Relaxed structures: Ga2PSb

The P and Sb atoms of Ga2PSb were arranged in different patterns on the sites that they share. All patterns used one cell of 16 atoms with 8 of these sites, and the atoms and the lattice relaxed.

Ga2PSb (P-4m2), P-4m2 order with 33% unlike pairs, relaxed in r2SCAN (VASP):
{"group": "P-4m2", "cell": {"a": 4.097, "c": 23.149}, "sites": [["Ga", "2g", 0, 0.5, 0.0555], ["Ga", "2g", 0, 0.5, 0.3055], ["Ga", "2g", 0, 0.5, 0.5561], ["Ga", "2g", 0, 0.5, 0.8329], ["P", "1a", 0, 0, 0], ["P", "1d", 0, 0, 0.5], ["P", "2f", 0.5, 0.5, 0.1112], ["Sb", "2e", 0, 0, 0.2365], ["Sb", "2f", 0.5, 0.5, 0.3745]]}

Ga2PSb (P-4m2), P-4m2 order with 33% unlike pairs, relaxed in PBEsol (VASP):
{"group": "P-4m2", "cell": {"a": 4.084, "c": 23.066}, "sites": [["Ga", "2g", 0, 0.5, 0.0554], ["Ga", "2g", 0, 0.5, 0.3054], ["Ga", "2g", 0, 0.5, 0.556], ["Ga", "2g", 0, 0.5, 0.8332], ["P", "1a", 0, 0, 0], ["P", "1d", 0, 0, 0.5], ["P", "2f", 0.5, 0.5, 0.1111], ["Sb", "2e", 0, 0, 0.2363], ["Sb", "2f", 0.5, 0.5, 0.3745]]}

Ga2PSb (P-4m2), P-4m2 order with 50% unlike pairs, relaxed in r2SCAN (VASP):
{"group": "P-4m2", "cell": {"a": 4.095, "c": 23.172}, "sites": [["Ga", "1a", 0, 0, 0], ["Ga", "1d", 0, 0, 0.5], ["Ga", "2e", 0, 0, 0.2503], ["Ga", "2f", 0.5, 0.5, 0.1383], ["Ga", "2f", 0.5, 0.5, 0.3886], ["P", "2g", 0, 0.5, 0.1943], ["P", "2g", 0, 0.5, 0.4444], ["Sb", "2g", 0, 0.5, 0.6805], ["Sb", "2g", 0, 0.5, 0.9311]]}

Ga2PSb (P-4m2), P-4m2 order with 50% unlike pairs, relaxed in PBEsol (VASP):
{"group": "P-4m2", "cell": {"a": 4.081, "c": 23.103}, "sites": [["Ga", "1a", 0, 0, 0], ["Ga", "1d", 0, 0, 0.5], ["Ga", "2e", 0, 0, 0.2503], ["Ga", "2f", 0.5, 0.5, 0.1385], ["Ga", "2f", 0.5, 0.5, 0.3888], ["P", "2g", 0, 0.5, 0.1944], ["P", "2g", 0, 0.5, 0.4445], ["Sb", "2g", 0, 0.5, 0.6805], ["Sb", "2g", 0, 0.5, 0.931]]}

Ga2PSb (Pmm2), relaxed in r2SCAN (VASP):
{"group": "Pmm2", "cell": {"a": 4.097, "b": 4.097, "c": 23.145}, "sites": [["Ga", "1b", 0, 0.5, 0.0382], ["Ga", "1b", 0, 0.5, 0.2883], ["Ga", "1b", 0, 0.5, 0.5652], ["Ga", "1b", 0, 0.5, 0.8157], ["Ga", "1c", 0.5, 0, 0.1498], ["Ga", "1c", 0.5, 0, 0.4268], ["Ga", "1c", 0.5, 0, 0.6773], ["Ga", "1c", 0.5, 0, 0.9272], ["P", "1a", 0, 0, 0.9827], ["P", "1d", 0.5, 0.5, 0.094], ["P", "1d", 0.5, 0.5, 0.6213], ["P", "1d", 0.5, 0.5, 0.8715], ["Sb", "1a", 0, 0, 0.2193], ["Sb", "1a", 0, 0, 0.4958], ["Sb", "1a", 0, 0, 0.7465], ["Sb", "1d", 0.5, 0.5, 0.3575]]}

Ga2PSb (Pmm2), relaxed in PBEsol (VASP):
{"group": "Pmm2", "cell": {"a": 4.083, "b": 4.084, "c": 23.07}, "sites": [["Ga", "1b", 0, 0.5, 0.0381], ["Ga", "1b", 0, 0.5, 0.2881], ["Ga", "1b", 0, 0.5, 0.5654], ["Ga", "1b", 0, 0.5, 0.816], ["Ga", "1c", 0.5, 0, 0.1495], ["Ga", "1c", 0.5, 0, 0.4268], ["Ga", "1c", 0.5, 0, 0.6774], ["Ga", "1c", 0.5, 0, 0.9273], ["P", "1a", 0, 0, 0.9827], ["P", "1d", 0.5, 0.5, 0.0938], ["P", "1d", 0.5, 0.5, 0.6214], ["P", "1d", 0.5, 0.5, 0.8717], ["Sb", "1a", 0, 0, 0.219], ["Sb", "1a", 0, 0, 0.4959], ["Sb", "1a", 0, 0, 0.7467], ["Sb", "1d", 0.5, 0.5, 0.3575]]}

Ga2PSb (P-4m2), P-4m2 order with 17% unlike pairs, relaxed in r2SCAN (VASP):
{"group": "P-4m2", "cell": {"a": 4.1, "c": 23.104}, "sites": [["Ga", "1b", 0.5, 0.5, 0], ["Ga", "1c", 0.5, 0.5, 0.5], ["Ga", "2e", 0, 0, 0.1111], ["Ga", "2e", 0, 0, 0.3613], ["Ga", "2f", 0.5, 0.5, 0.2227], ["P", "2g", 0, 0.5, 0.0556], ["P", "2g", 0, 0.5, 0.8332], ["Sb", "2g", 0, 0.5, 0.2922], ["Sb", "2g", 0, 0.5, 0.5693]]}

Ga2PSb (P-4m2), P-4m2 order with 17% unlike pairs, relaxed in PBEsol (VASP):
{"group": "P-4m2", "cell": {"a": 4.086, "c": 23.035}, "sites": [["Ga", "1b", 0.5, 0.5, 0], ["Ga", "1c", 0.5, 0.5, 0.5], ["Ga", "2e", 0, 0, 0.1109], ["Ga", "2e", 0, 0, 0.3612], ["Ga", "2f", 0.5, 0.5, 0.2224], ["P", "2g", 0, 0.5, 0.0555], ["P", "2g", 0, 0.5, 0.8334], ["Sb", "2g", 0, 0.5, 0.292], ["Sb", "2g", 0, 0.5, 0.5694]]}
